Computed properties of BaMoP2O8 (P-3m1)

This crystal was modelled from BaZrP2O8 (P-3m1) by replacing Zr by Mo.

We optimised the atoms and lattice with plane-wave PBEsol in VASP, keeping the symmetry. For comparison we relaxed it with the machine-learned potential PET-OMat-S.

Computing times, on virtual CPUs of a shared server
Method | k-points | One run
PBEsol (VASP) | 7×7×4 | not given
r2SCAN (Quantum ESPRESSO) | 7×7×4 | 5.5 min on 12 CPUs
PET-OMat-S | n/a | under 1 s on 1 CPU
One run is the wall time to compute the 12-atom cell from scratch, at fixed geometry with those k-points, plus any analysis of its bands, orbitals and charges, which differs between methods.

A machine-learned potential finds that this structure, once disturbed, distorts and gains at least 15 meV per atom. The density of states is a broadened average over interpolated bands, and can be 20% or more from the value at the Fermi level itself. PBEsol often misses the gap of magnetic compounds like this one. The formation energy's elemental references include orthorhombic P. The spins were started parallel, and another order may lie lower.

The crystal is trigonal, P-3m1 (No. 164), with a = 5.209 Å, c = 7.404 Å. Its sites are O 6i (0.3444, 0.1722, 0.333), 2d (2/3, 1/3, 0.057); P 2d (2/3, 1/3, 0.261); Mo 1b (0, 0, 1/2); Ba 1a (0, 0, 0).

At 0 K, PET-OMat-S finds it unstable, with imaginary vibration at the zone centre (down to 48i cm⁻¹).

Property | PBEsol | PET-OMat-S
Formation energy (eV/atom) | −2.441 | n/a
Spin moment per atom (μB) | 0.17 | n/a
Volume per atom (Å³) | 14.50 | 15.22
Bulk modulus (GPa) | 75 | n/a
Density of states within 0.4 eV of E_F (states/eV per atom) | 0.22 | n/a
Shear modulus (GPa) | 42 | n/a

It has no band gap in PBEsol, and the states at the Fermi level are mainly Mo d and O p.

A sample of this composition has been made, with a cell that fits C2/m (Leclaire et al., 1995).